Relaxed structures from a DFT study of Hf on Ga's site in Ga2O3 (R-3c)

They can include metastable forms, forms that only their symmetry keeps from distorting, and reference structures, such as a clean host or a free molecule. Many lattices were held, and may come from another functional.

A supercell with the defect (31 Ga, 1 Hf and 48 O atoms, charge +1), relaxed in r2SCAN:
80
Lattice="-4.9964 -8.6539 0 -9.9927 0 0 -4.9964 -2.8846 -8.9768" pbc="T T T"
Ga -14.989 -8.653 -8.678
Ga -10.011 -8.608 -8.719
Ga -7.525 -4.365 -8.719
Ga -12.441 -4.333 -8.72
O -8.994 -10.029 -7.887
O -9.237 -7.071 -7.861
O -11.5 -5.773 -7.863
O -14.178 -4.504 -7.886
O -9.241 -4.46 -7.861
O -6.805 -2.771 -7.886
O -14.016 -10.093 -7.847
O -16.722 -8.774 -7.846
O -11.735 -8.796 -7.847
O -14.23 -7.089 -7.846
O -6.498 -5.763 -7.847
O -11.746 -2.743 -7.847
Ga -12.479 -7.204 -7.032
Ga -7.507 -7.204 -7.032
Ga -9.993 -2.897 -7.032
Hf -4.996 -2.886 -7.048
Ga -17.417 -10.056 -6.416
Ga -12.56 -10.055 -6.416
Ga -14.99 -5.851 -6.415
Ga -9.993 -5.769 -6.434
O -15.715 -10.229 -5.597
O -10.792 -10.218 -5.585
O -13.265 -8.498 -5.598
O -8.265 -8.531 -5.613
O -15.989 -7.238 -5.596
O -10.98 -7.211 -5.613
O -13.247 -5.889 -5.612
O -8.25 -5.905 -5.614
O -10.75 -4.195 -5.614
O -5.742 -4.239 -5.586
O -13.446 -2.853 -5.585
O -8.467 -2.891 -5.612
Ga -14.989 -8.654 -4.754
Ga -10 -8.641 -4.771
Ga -12.476 -4.328 -4.771
Ga -7.503 -4.34 -4.771
Ga -12.49 -7.204 -4.188
Ga -7.501 -7.214 -4.188
Ga -9.987 -2.888 -4.188
Ga -4.996 -2.883 -4.103
O -6.512 -8.653 -3.362
O -11.51 -8.648 -3.36
O -14.23 -7.339 -3.361
O -9.238 -7.339 -3.368
O -11.732 -5.634 -3.368
O -6.741 -5.642 -3.359
O -9.009 -4.33 -3.369
O -4.009 -4.33 -3.367
O -11.726 -3.013 -3.359
O -6.741 -3.016 -3.366
O -9.236 -1.31 -3.361
O -4.238 -1.305 -3.366
Ga -9.993 -5.769 -2.541
Ga -4.997 -5.776 -2.548
Ga -7.501 -1.438 -2.548
Ga -2.491 -1.439 -2.547
Ga -9.994 -8.647 -1.95
Ga -12.484 -4.329 -1.95
Ga -7.5 -4.332 -1.95
Ga -14.989 -8.654 -1.947
O -13.248 -8.777 -1.111
O -8.257 -8.791 -1.135
O -10.744 -7.08 -1.12
O -5.763 -7.089 -1.11
O -13.476 -5.763 -1.134
O -8.484 -5.765 -1.119
O -10.75 -4.467 -1.12
O -5.754 -4.453 -1.132
O -8.247 -2.758 -1.136
O -3.261 -2.76 -1.131
O -10.967 -1.445 -1.108
O -5.974 -1.444 -1.131
Ga -12.477 -7.191 -0.313
Ga -7.52 -7.21 -0.313
Ga -9.982 -2.907 -0.313
Ga -4.996 -2.885 -0.295

A supercell with the defect (63 Ga, 1 Hf and 96 O atoms, charge +1), relaxed in r2SCAN:
160
Lattice="9.9927 -5.7693 -4.4884 0 11.5386 -4.4884 9.9927 5.7693 4.4884" pbc="T T T"
Hf 9.992 5.769 -7.045
Ga 9.992 2.807 -6.42
Ga 12.558 7.25 -6.421
Ga 7.427 7.251 -6.421
O 8.998 1.419 -5.601
O 6.741 2.754 -5.61
O 11.732 2.766 -5.615
O 9.246 4.418 -5.583
O 14.23 4.461 -5.61
O 6.522 5.764 -5.615
O 11.536 5.799 -5.583
O 4.245 7.079 -5.613
O 9.195 7.091 -5.583
O 14.257 7.083 -5.601
O 6.723 8.806 -5.602
O 11.723 8.777 -5.615
O 9.007 10.093 -5.61
Ga 9.999 0.001 -4.773
Ga 7.484 4.315 -4.761
Ga 12.506 4.324 -4.761
Ga 4.994 8.648 -4.774
Ga 9.988 8.669 -4.761
Ga 14.984 8.659 -4.773
Ga 9.972 -2.838 -4.237
Ga 7.489 1.436 -4.186
Ga 12.492 1.441 -4.194
Ga 4.995 5.769 -4.194
Ga 14.997 5.767 -4.186
Ga 2.549 10.09 -4.237
Ga 7.492 10.104 -4.186
Ga 12.491 10.098 -4.194
Ga 17.457 10.055 -4.237
Ga 9.993 5.769 -4.094
O 10.99 -4.26 -3.399
O 8.249 -3.03 -3.359
O 5.756 -1.311 -3.366
O 10.748 -1.306 -3.37
O 8.479 -0.002 -3.363
O 13.473 0 -3.37
O 5.751 1.314 -3.366
O 10.751 1.316 -3.369
O 8.249 3.01 -3.36
O 13.246 3.014 -3.365
O 5.98 4.329 -3.366
O 10.98 4.322 -3.36
O 15.972 4.323 -3.366
O 3.257 5.64 -3.37
O 8.246 5.638 -3.36
O 13.254 5.638 -3.359
O 18.243 5.64 -3.365
O 5.757 7.339 -3.369
O 10.753 7.347 -3.36
O 15.748 7.344 -3.363
O 3.488 8.652 -3.37
O 8.476 8.659 -3.36
O 13.471 8.653 -3.369
O 18.485 8.659 -3.359
O 0.809 9.92 -3.399
O 5.752 9.966 -3.363
O 10.752 9.964 -3.366
O 15.742 9.961 -3.37
O 18.18 11.647 -3.4
O 3.244 11.679 -3.359
O 8.256 11.671 -3.366
O 13.249 11.668 -3.37
O 5.98 12.978 -3.365
Ga 7.495 -1.435 -2.54
Ga 12.487 -1.434 -2.544
Ga 4.994 2.888 -2.541
Ga 9.989 2.876 -2.531
Ga 14.987 2.881 -2.541
Ga 2.507 7.211 -2.543
Ga 7.489 7.219 -2.531
Ga 12.5 7.213 -2.531
Ga 17.48 7.209 -2.54
Ga 5.002 11.534 -2.54
Ga 9.997 11.539 -2.541
Ga 14.984 11.531 -2.544
Ga 5.003 0.002 -1.955
Ga 14.981 -0.003 -1.957
Ga 2.5 4.335 -1.957
Ga 17.482 4.331 -1.955
Ga 7.493 12.974 -1.955
Ga 12.497 12.976 -1.957
Ga 9.989 -0.001 -1.943
Ga 7.491 4.324 -1.934
Ga 12.495 4.325 -1.934
Ga 4.997 8.657 -1.943
Ga 9.992 8.658 -1.934
Ga 14.991 8.652 -1.943
O 4.02 -1.443 -1.127
O 14 -1.446 -1.124
O 1.738 -0.119 -1.114
O 6.738 -0.127 -1.121
O 11.731 -0.134 -1.125
O 16.723 -0.137 -1.137
O 4.247 1.574 -1.124
O 9.235 1.572 -1.121
O 14.231 1.571 -1.125
O 19.219 1.565 -1.114
O 1.513 2.893 -1.137
O 6.511 2.884 -1.119
O 11.507 2.884 -1.121
O 16.499 2.891 -1.124
O 4.237 4.197 -1.125
O 9.236 4.198 -1.123
O 14.232 4.197 -1.119
O 19.224 4.203 -1.127
O 1.739 5.906 -1.124
O 6.736 5.9 -1.122
O 11.732 5.9 -1.123
O 16.726 5.899 -1.121
O 4.011 7.215 -1.125
O 9.01 7.21 -1.123
O 14.006 7.213 -1.121
O 6.736 8.524 -1.121
O 11.734 8.524 -1.122
O 9.234 10.227 -1.119
O 14.236 10.227 -1.125
O 6.513 11.536 -1.121
O 11.509 11.54 -1.125
O 9.232 12.843 -1.124
O 6.733 14.548 -1.127
O 11.742 14.551 -1.137
O 9.02 15.862 -1.114
Ga 7.496 1.442 -0.297
Ga 12.491 1.44 -0.3
Ga 17.459 1.445 -0.319
Ga 2.515 1.465 -0.319
Ga 4.994 5.77 -0.3
Ga 9.993 5.769 -0.298
Ga 14.989 5.77 -0.297
Ga 7.494 10.095 -0.297
Ga 12.493 10.098 -0.3
Ga 10.004 14.397 -0.318
Ga 5.007 2.888 0.293
Ga 9.994 2.881 0.297
Ga 14.981 2.893 0.294
Ga 7.491 7.212 0.297
Ga 12.493 7.215 0.297
Ga 9.99 11.528 0.294
O 10.977 1.44 1.119
O 15.961 1.449 1.125
O 3.267 2.76 1.125
O 8.254 2.756 1.123
O 13.248 2.754 1.117
O 5.754 4.458 1.117
O 10.749 4.458 1.121
O 8.479 5.77 1.121
O 13.472 5.77 1.123
O 5.752 7.082 1.119
O 10.75 7.08 1.121
O 8.252 8.782 1.123
O 13.25 8.786 1.119
O 10.977 10.096 1.117
O 10.75 13.099 1.125
Ga 7.494 4.329 1.93
Ga 12.489 4.325 1.931
Ga 9.995 8.653 1.93
Ga 9.993 5.769 2.525

A supercell with the defect (31 Ga, 1 Hf and 48 O atoms, charge +1), relaxed in HSE06:
80
Lattice="-4.9859 -8.6358 0 -9.9717 0 0 -4.9859 -2.8786 -8.9693" pbc="T T T"
Ga -14.958 -8.635 -8.667
Ga -9.991 -8.589 -8.709
Ga -7.51 -4.357 -8.709
Ga -12.414 -4.324 -8.71
O -8.977 -10.007 -7.883
O -9.217 -7.058 -7.855
O -11.477 -5.761 -7.857
O -14.147 -4.493 -7.882
O -9.221 -4.449 -7.855
O -6.79 -2.767 -7.882
O -13.989 -10.072 -7.84
O -16.686 -8.753 -7.84
O -11.71 -8.775 -7.841
O -14.199 -7.077 -7.84
O -6.486 -5.752 -7.842
O -11.719 -2.739 -7.841
Ga -12.452 -7.189 -7.031
Ga -7.492 -7.189 -7.032
Ga -9.972 -2.893 -7.031
Hf -4.986 -2.88 -7.038
Ga -17.378 -10.034 -6.409
Ga -12.536 -10.033 -6.408
Ga -14.959 -5.842 -6.408
Ga -9.972 -5.757 -6.425
O -15.684 -10.206 -5.593
O -10.77 -10.195 -5.584
O -13.238 -8.483 -5.593
O -8.248 -8.516 -5.609
O -15.953 -7.223 -5.592
O -10.954 -7.196 -5.609
O -13.221 -5.876 -5.609
O -8.234 -5.891 -5.61
O -10.729 -4.189 -5.61
O -5.731 -4.232 -5.585
O -8.448 -2.885 -5.608
O -13.416 -2.848 -5.583
Ga -14.958 -8.637 -4.754
Ga -9.978 -8.622 -4.773
Ga -12.451 -4.321 -4.772
Ga -7.488 -4.33 -4.773
Ga -12.464 -7.19 -4.181
Ga -7.485 -7.198 -4.181
Ga -9.967 -2.882 -4.181
Ga -4.986 -2.878 -4.09
O -11.488 -8.632 -3.359
O -6.501 -8.635 -3.359
O -14.199 -7.322 -3.359
O -9.217 -7.322 -3.367
O -11.706 -5.625 -3.366
O -6.725 -5.631 -3.358
O -8.992 -4.321 -3.367
O -4.003 -4.32 -3.365
O -11.702 -3.005 -3.357
O -6.725 -3.008 -3.365
O -9.216 -1.31 -3.359
O -4.228 -1.305 -3.364
Ga -4.986 -5.765 -2.551
Ga -7.486 -1.436 -2.551
Ga -2.486 -1.435 -2.55
Ga -9.972 -5.757 -2.544
Ga -14.957 -8.636 -1.942
Ga -9.975 -8.629 -1.945
Ga -12.457 -4.32 -1.945
Ga -7.484 -4.324 -1.945
O -13.222 -8.757 -1.112
O -8.242 -8.771 -1.136
O -10.725 -7.067 -1.12
O -5.751 -7.076 -1.111
O -8.464 -5.755 -1.12
O -13.445 -5.75 -1.136
O -10.728 -4.455 -1.12
O -5.743 -4.443 -1.131
O -8.23 -2.756 -1.137
O -3.255 -2.756 -1.13
O -10.942 -1.442 -1.11
O -5.96 -1.442 -1.13
Ga -12.453 -7.176 -0.319
Ga -7.503 -7.197 -0.318
Ga -9.96 -2.9 -0.319
Ga -4.986 -2.88 -0.298

A supercell with the defect (31 Ga, 1 Hf and 48 O atoms, charge +1), relaxed in PBEsol:
80
Lattice="-5.0039 -8.667 0 -10.0078 0 0 -5.0039 -2.889 -8.9679" pbc="T T T"
Ga -15.012 -8.667 -8.661
Ga -10.027 -8.622 -8.703
Ga -7.536 -4.371 -8.703
Ga -12.46 -4.339 -8.704
O -9.008 -10.046 -7.88
O -9.253 -7.08 -7.853
O -11.515 -5.781 -7.856
O -14.2 -4.511 -7.879
O -9.255 -4.468 -7.853
O -6.814 -2.774 -7.879
O -14.034 -10.108 -7.84
O -16.749 -8.789 -7.84
O -11.754 -8.81 -7.84
O -14.253 -7.097 -7.84
O -6.505 -5.773 -7.841
O -11.765 -2.744 -7.839
Ga -12.499 -7.214 -7.034
Ga -7.519 -7.216 -7.035
Ga -10.007 -2.902 -7.034
Hf -5.004 -2.892 -7.042
Ga -17.444 -10.073 -6.402
Ga -12.577 -10.07 -6.402
Ga -15.014 -5.859 -6.401
Ga -10.008 -5.778 -6.42
O -15.737 -10.248 -5.593
O -10.806 -10.236 -5.58
O -13.284 -8.509 -5.593
O -8.277 -8.544 -5.609
O -16.016 -7.25 -5.591
O -10.999 -7.222 -5.608
O -13.267 -5.9 -5.609
O -8.261 -5.916 -5.609
O -10.766 -4.2 -5.61
O -5.75 -4.243 -5.582
O -13.47 -2.859 -5.58
O -8.481 -2.896 -5.608
Ga -15.012 -8.668 -4.758
Ga -10.015 -8.654 -4.776
Ga -12.496 -4.335 -4.775
Ga -7.514 -4.346 -4.775
Ga -12.509 -7.215 -4.177
Ga -7.512 -7.225 -4.177
Ga -10.002 -2.893 -4.177
Ga -5.004 -2.888 -4.089
O -11.525 -8.661 -3.358
O -6.52 -8.667 -3.36
O -14.252 -7.352 -3.358
O -9.252 -7.352 -3.365
O -11.752 -5.641 -3.365
O -6.754 -5.648 -3.357
O -9.02 -4.337 -3.367
O -4.013 -4.337 -3.366
O -11.744 -3.02 -3.356
O -6.752 -3.022 -3.364
O -9.252 -1.31 -3.358
O -4.245 -1.305 -3.363
Ga -5.006 -5.785 -2.555
Ga -7.512 -1.44 -2.555
Ga -2.494 -1.442 -2.555
Ga -10.008 -5.778 -2.548
Ga -15.011 -8.667 -1.937
Ga -10.009 -8.661 -1.941
Ga -12.503 -4.336 -1.94
Ga -7.511 -4.339 -1.94
O -13.266 -8.792 -1.112
O -8.268 -8.807 -1.135
O -10.76 -7.09 -1.12
O -5.772 -7.098 -1.112
O -13.499 -5.772 -1.134
O -8.499 -5.774 -1.119
O -10.765 -4.476 -1.12
O -5.762 -4.463 -1.133
O -8.259 -2.761 -1.137
O -3.265 -2.763 -1.131
O -10.985 -1.448 -1.109
O -5.985 -1.447 -1.131
Ga -12.497 -7.202 -0.322
Ga -7.531 -7.222 -0.322
Ga -9.997 -2.912 -0.322
Ga -5.004 -2.89 -0.303
